Relaxed structures: Ga2AsSb

A uniaxial stress strained Ga2AsSb along [100]. Positive strain is tensile. Indices refer to the conventional cell of the ordered crystal (Cm). On the cubic axes of the simpler crystal in which As and Sb aren't told apart, [100] is of the type <332>. The atoms and the rest of the lattice relaxed, so that the only stress is the imposed one.

Ga2AsSb (Cm), relaxed in r2SCAN (our DFT code):
{"group": "Cm", "cell": {"a": 13.815, "b": 4.176, "c": 7.231, "beta": 100.07}, "sites": [["As", "2a", 0.0635, 0.5, 0.1945], ["As", "2a", 0.3101, 0, 0.4302], ["Ga", "2a", 0.0081, 0, 0.0172], ["Ga", "2a", 0.245, 0.5, 0.2622], ["Ga", "2a", 0.2552, 0, 0.7351], ["Ga", "2a", 0.492, 0, 0.4849], ["Sb", "2a", 0.0615, 0, 0.6834], ["Sb", "2a", 0.3146, 0.5, 0.9426]]}

Ga2AsSb (Cm), relaxed in PBEsol (our DFT code):
{"group": "Cm", "cell": {"a": 13.783, "b": 4.165, "c": 7.214, "beta": 100.08}, "sites": [["As", "2a", 0.0634, 0.5, 0.1944], ["As", "2a", 0.3101, 0, 0.4299], ["Ga", "2a", 0.0081, 0, 0.0172], ["Ga", "2a", 0.2449, 0.5, 0.2623], ["Ga", "2a", 0.2553, 0, 0.7349], ["Ga", "2a", 0.492, 0, 0.4848], ["Sb", "2a", 0.0616, 0, 0.6836], ["Sb", "2a", 0.3145, 0.5, 0.9429]]}

Ga2AsSb (Cm), relaxed in r2SCAN+D4 (our DFT code):
{"group": "Cm", "cell": {"a": 13.756, "b": 4.158, "c": 7.2, "beta": 100.07}, "sites": [["As", "2a", 0.0635, 0.5, 0.1945], ["As", "2a", 0.31, 0, 0.4299], ["Ga", "2a", 0.0082, 0, 0.0173], ["Ga", "2a", 0.245, 0.5, 0.2622], ["Ga", "2a", 0.2552, 0, 0.735], ["Ga", "2a", 0.4919, 0, 0.4849], ["Sb", "2a", 0.0615, 0, 0.6835], ["Sb", "2a", 0.3146, 0.5, 0.9427]]}

Ga2AsSb (Cm), relaxed in LDA (CP2K):
{"group": "Cm", "cell": {"a": 13.676, "b": 4.135, "c": 7.155, "beta": 100.1}, "sites": [["As", "2a", 0.0634, 0.5, 0.1941], ["As", "2a", 0.3102, 0, 0.4302], ["Ga", "2a", 0.0078, 0, 0.0164], ["Ga", "2a", 0.2451, 0.5, 0.2619], ["Ga", "2a", 0.2552, 0, 0.7358], ["Ga", "2a", 0.4923, 0, 0.4856], ["Sb", "2a", 0.0616, 0, 0.6834], ["Sb", "2a", 0.3145, 0.5, 0.9427]]}

Ga2AsSb (Cm), -3% uniaxial strain along [100], relaxed in r2SCAN (our DFT code):
{"group": "Cm", "cell": {"a": 13.4, "b": 4.19, "c": 7.281, "beta": 99.51}, "sites": [["As", "2a", 0.0624, 0.5, 0.1934], ["As", "2a", 0.3091, 0, 0.4295], ["Ga", "2a", 0.0093, 0, 0.0181], ["Ga", "2a", 0.2462, 0.5, 0.2632], ["Ga", "2a", 0.2567, 0, 0.7356], ["Ga", "2a", 0.4933, 0, 0.4856], ["Sb", "2a", 0.06, 0, 0.6831], ["Sb", "2a", 0.313, 0.5, 0.9416]]}

Ga2AsSb (Cm), -3% uniaxial strain along [100], relaxed in PBEsol (our DFT code):
{"group": "Cm", "cell": {"a": 13.369, "b": 4.182, "c": 7.267, "beta": 99.51}, "sites": [["As", "2a", 0.0622, 0.5, 0.1931], ["As", "2a", 0.309, 0, 0.4291], ["Ga", "2a", 0.0094, 0, 0.0182], ["Ga", "2a", 0.2462, 0.5, 0.2633], ["Ga", "2a", 0.2569, 0, 0.7355], ["Ga", "2a", 0.4935, 0, 0.4858], ["Sb", "2a", 0.06, 0, 0.6833], ["Sb", "2a", 0.3128, 0.5, 0.9416]]}

Ga2AsSb (Cm), -3% uniaxial strain along [100], relaxed in r2SCAN+D4 (our DFT code):
{"group": "Cm", "cell": {"a": 13.343, "b": 4.172, "c": 7.251, "beta": 99.5}, "sites": [["As", "2a", 0.0624, 0.5, 0.1933], ["As", "2a", 0.309, 0, 0.4293], ["Ga", "2a", 0.0094, 0, 0.0182], ["Ga", "2a", 0.2462, 0.5, 0.2632], ["Ga", "2a", 0.2567, 0, 0.7355], ["Ga", "2a", 0.4933, 0, 0.4856], ["Sb", "2a", 0.06, 0, 0.6832], ["Sb", "2a", 0.313, 0.5, 0.9417]]}

Ga2AsSb (Cm), -3% uniaxial strain along [100], relaxed in LDA (CP2K):
{"group": "Cm", "cell": {"a": 13.266, "b": 4.151, "c": 7.208, "beta": 99.53}, "sites": [["As", "2a", 0.0622, 0.5, 0.1929], ["As", "2a", 0.3091, 0, 0.4295], ["Ga", "2a", 0.0091, 0, 0.0175], ["Ga", "2a", 0.2464, 0.5, 0.2628], ["Ga", "2a", 0.2566, 0, 0.7363], ["Ga", "2a", 0.4937, 0, 0.4864], ["Sb", "2a", 0.06, 0, 0.6831], ["Sb", "2a", 0.3129, 0.5, 0.9415]]}

Ga2AsSb (Cm), -1.5% uniaxial strain along [100], relaxed in r2SCAN (our DFT code):
{"group": "Cm", "cell": {"a": 13.608, "b": 4.183, "c": 7.255, "beta": 99.77}, "sites": [["As", "2a", 0.063, 0.5, 0.194], ["As", "2a", 0.3096, 0, 0.4298], ["Ga", "2a", 0.0087, 0, 0.0177], ["Ga", "2a", 0.2456, 0.5, 0.2627], ["Ga", "2a", 0.2559, 0, 0.7353], ["Ga", "2a", 0.4926, 0, 0.4853], ["Sb", "2a", 0.0608, 0, 0.6832], ["Sb", "2a", 0.3138, 0.5, 0.9421]]}

Ga2AsSb (Cm), -1.5% uniaxial strain along [100], relaxed in PBEsol (our DFT code):
{"group": "Cm", "cell": {"a": 13.576, "b": 4.174, "c": 7.237, "beta": 99.8}, "sites": [["As", "2a", 0.0629, 0.5, 0.1937], ["As", "2a", 0.3096, 0, 0.4294], ["Ga", "2a", 0.0087, 0, 0.0177], ["Ga", "2a", 0.2455, 0.5, 0.2628], ["Ga", "2a", 0.2561, 0, 0.7353], ["Ga", "2a", 0.4927, 0, 0.4854], ["Sb", "2a", 0.0608, 0, 0.6834], ["Sb", "2a", 0.3137, 0.5, 0.9422]]}

Ga2AsSb (Cm), -1.5% uniaxial strain along [100], relaxed in r2SCAN+D4 (our DFT code):
{"group": "Cm", "cell": {"a": 13.55, "b": 4.164, "c": 7.224, "beta": 99.77}, "sites": [["As", "2a", 0.063, 0.5, 0.1939], ["As", "2a", 0.3096, 0, 0.4296], ["Ga", "2a", 0.0088, 0, 0.0178], ["Ga", "2a", 0.2456, 0.5, 0.2627], ["Ga", "2a", 0.2559, 0, 0.7353], ["Ga", "2a", 0.4925, 0, 0.4852], ["Sb", "2a", 0.0608, 0, 0.6833], ["Sb", "2a", 0.3138, 0.5, 0.9422]]}

Ga2AsSb (Cm), -1.5% uniaxial strain along [100], relaxed in LDA (CP2K):
{"group": "Cm", "cell": {"a": 13.471, "b": 4.143, "c": 7.18, "beta": 99.8}, "sites": [["As", "2a", 0.0628, 0.5, 0.1935], ["As", "2a", 0.3097, 0, 0.4298], ["Ga", "2a", 0.0084, 0, 0.0169], ["Ga", "2a", 0.2457, 0.5, 0.2624], ["Ga", "2a", 0.2559, 0, 0.7361], ["Ga", "2a", 0.493, 0, 0.486], ["Sb", "2a", 0.0609, 0, 0.6832], ["Sb", "2a", 0.3137, 0.5, 0.9421]]}

Ga2AsSb (Cm), +1.5% uniaxial strain along [100], relaxed in r2SCAN (our DFT code):
{"group": "Cm", "cell": {"a": 14.022, "b": 4.17, "c": 7.209, "beta": 100.39}, "sites": [["As", "2a", 0.1896, 0.5, 0.5694], ["As", "2a", 0.4361, 0, 0.8051], ["Ga", "2a", 0.0085, 0.5, 0.5154], ["Ga", "2a", 0.2454, 0.5, 0.2651], ["Ga", "2a", 0.2554, 0, 0.7383], ["Ga", "2a", 0.4924, 0.5, 0.9833], ["Sb", "2a", 0.1848, 0, 0.0569], ["Sb", "2a", 0.4379, 0.5, 0.3165]]}

Ga2AsSb (Cm), +1.5% uniaxial strain along [100], relaxed in PBEsol (our DFT code):
{"group": "Cm", "cell": {"a": 13.989, "b": 4.158, "c": 7.192, "beta": 100.41}, "sites": [["As", "2a", 0.1895, 0.5, 0.5698], ["As", "2a", 0.4361, 0, 0.8051], ["Ga", "2a", 0.0086, 0.5, 0.5156], ["Ga", "2a", 0.2453, 0.5, 0.2653], ["Ga", "2a", 0.2556, 0, 0.7382], ["Ga", "2a", 0.4924, 0.5, 0.9834], ["Sb", "2a", 0.1848, 0, 0.0565], ["Sb", "2a", 0.4377, 0.5, 0.3163]]}

Ga2AsSb (Cm), +1.5% uniaxial strain along [100], relaxed in r2SCAN+D4 (our DFT code):
{"group": "Cm", "cell": {"a": 13.962, "b": 4.152, "c": 7.178, "beta": 100.4}, "sites": [["As", "2a", 0.1896, 0.5, 0.5697], ["As", "2a", 0.436, 0, 0.805], ["Ga", "2a", 0.0086, 0.5, 0.5155], ["Ga", "2a", 0.2454, 0.5, 0.2652], ["Ga", "2a", 0.2555, 0, 0.7384], ["Ga", "2a", 0.4923, 0.5, 0.9832], ["Sb", "2a", 0.1847, 0, 0.0568], ["Sb", "2a", 0.4379, 0.5, 0.3164]]}

Ga2AsSb (Cm), +1.5% uniaxial strain along [100], relaxed in LDA (CP2K):
{"group": "Cm", "cell": {"a": 13.882, "b": 4.128, "c": 7.136, "beta": 100.41}, "sites": [["As", "2a", 0.1894, 0.5, 0.5694], ["As", "2a", 0.4362, 0, 0.8054], ["Ga", "2a", 0.0083, 0.5, 0.515], ["Ga", "2a", 0.2455, 0.5, 0.2645], ["Ga", "2a", 0.2554, 0, 0.7386], ["Ga", "2a", 0.4927, 0.5, 0.9841], ["Sb", "2a", 0.1848, 0, 0.0567], ["Sb", "2a", 0.4377, 0.5, 0.3164]]}

Ga2AsSb (Cm), +3% uniaxial strain along [100], relaxed in r2SCAN (our DFT code):
{"group": "Cm", "cell": {"a": 14.229, "b": 4.164, "c": 7.191, "beta": 100.74}, "sites": [["As", "2a", 0.1893, 0.5, 0.5691], ["As", "2a", 0.4357, 0, 0.8046], ["Ga", "2a", 0.0089, 0.5, 0.5157], ["Ga", "2a", 0.2459, 0.5, 0.2653], ["Ga", "2a", 0.2558, 0, 0.7388], ["Ga", "2a", 0.4929, 0.5, 0.9838], ["Sb", "2a", 0.1842, 0, 0.0564], ["Sb", "2a", 0.4373, 0.5, 0.3162]]}

Ga2AsSb (Cm), +3% uniaxial strain along [100], relaxed in PBEsol (our DFT code):
{"group": "Cm", "cell": {"a": 14.196, "b": 4.152, "c": 7.171, "beta": 100.77}, "sites": [["As", "2a", 0.1891, 0.5, 0.5694], ["As", "2a", 0.4358, 0, 0.8045], ["Ga", "2a", 0.0091, 0.5, 0.516], ["Ga", "2a", 0.2459, 0.5, 0.2656], ["Ga", "2a", 0.256, 0, 0.7387], ["Ga", "2a", 0.4929, 0.5, 0.9839], ["Sb", "2a", 0.1842, 0, 0.0559], ["Sb", "2a", 0.4371, 0.5, 0.3161]]}

Ga2AsSb (Cm), +3% uniaxial strain along [100], relaxed in r2SCAN+D4 (our DFT code):
{"group": "Cm", "cell": {"a": 14.169, "b": 4.146, "c": 7.158, "beta": 100.76}, "sites": [["As", "2a", 0.1893, 0.5, 0.5693], ["As", "2a", 0.4357, 0, 0.8045], ["Ga", "2a", 0.0091, 0.5, 0.5158], ["Ga", "2a", 0.2459, 0.5, 0.2655], ["Ga", "2a", 0.2559, 0, 0.7389], ["Ga", "2a", 0.4928, 0.5, 0.9837], ["Sb", "2a", 0.1841, 0, 0.0562], ["Sb", "2a", 0.4373, 0.5, 0.3161]]}

Ga2AsSb (Cm), +3% uniaxial strain along [100], relaxed in LDA (CP2K):
{"group": "Cm", "cell": {"a": 14.087, "b": 4.122, "c": 7.115, "beta": 100.76}, "sites": [["As", "2a", 0.1891, 0.5, 0.569], ["As", "2a", 0.4358, 0, 0.8049], ["Ga", "2a", 0.0088, 0.5, 0.5154], ["Ga", "2a", 0.2461, 0.5, 0.2647], ["Ga", "2a", 0.2558, 0, 0.7391], ["Ga", "2a", 0.4932, 0.5, 0.9847], ["Sb", "2a", 0.1842, 0, 0.0561], ["Sb", "2a", 0.4372, 0.5, 0.3162]]}

Ga2AsSb (Cm), +3% uniaxial strain along [100], other dimensions held, relaxed in r2SCAN (our DFT code):
{"group": "Cm", "cell": {"a": 14.229, "b": 4.176, "c": 7.237, "beta": 100.37}, "sites": [["As", "2a", 0.1893, 0.5, 0.5689], ["As", "2a", 0.4358, 0, 0.8048], ["Ga", "2a", 0.0087, 0.5, 0.5155], ["Ga", "2a", 0.2458, 0.5, 0.2652], ["Ga", "2a", 0.2556, 0, 0.7387], ["Ga", "2a", 0.4928, 0.5, 0.9838], ["Sb", "2a", 0.1844, 0, 0.0568], ["Sb", "2a", 0.4375, 0.5, 0.3164]]}

Ga2AsSb (Cm), +3% uniaxial strain along [100], other dimensions held, relaxed in PBEsol (our DFT code):
{"group": "Cm", "cell": {"a": 14.196, "b": 4.165, "c": 7.221, "beta": 100.37}, "sites": [["As", "2a", 0.1892, 0.5, 0.5692], ["As", "2a", 0.4358, 0, 0.8048], ["Ga", "2a", 0.0088, 0.5, 0.5157], ["Ga", "2a", 0.2458, 0.5, 0.2654], ["Ga", "2a", 0.2558, 0, 0.7386], ["Ga", "2a", 0.4928, 0.5, 0.9838], ["Sb", "2a", 0.1844, 0, 0.0563], ["Sb", "2a", 0.4373, 0.5, 0.3162]]}

Ga2AsSb (Cm), +3% uniaxial strain along [100], other dimensions held, relaxed in r2SCAN+D4 (our DFT code):
{"group": "Cm", "cell": {"a": 14.169, "b": 4.158, "c": 7.207, "beta": 100.37}, "sites": [["As", "2a", 0.1893, 0.5, 0.5691], ["As", "2a", 0.4358, 0, 0.8048], ["Ga", "2a", 0.0088, 0.5, 0.5156], ["Ga", "2a", 0.2458, 0.5, 0.2653], ["Ga", "2a", 0.2557, 0, 0.7387], ["Ga", "2a", 0.4928, 0.5, 0.9837], ["Sb", "2a", 0.1844, 0, 0.0566], ["Sb", "2a", 0.4375, 0.5, 0.3163]]}

Ga2AsSb (Cm), +3% uniaxial strain along [100], other dimensions held, relaxed in LDA (CP2K):
{"group": "Cm", "cell": {"a": 14.087, "b": 4.136, "c": 7.161, "beta": 100.4}, "sites": [["As", "2a", 0.1891, 0.5, 0.5688], ["As", "2a", 0.4359, 0, 0.8051], ["Ga", "2a", 0.0085, 0.5, 0.5151], ["Ga", "2a", 0.246, 0.5, 0.2645], ["Ga", "2a", 0.2556, 0, 0.7389], ["Ga", "2a", 0.4931, 0.5, 0.9846], ["Sb", "2a", 0.1845, 0, 0.0565], ["Sb", "2a", 0.4374, 0.5, 0.3163]]}
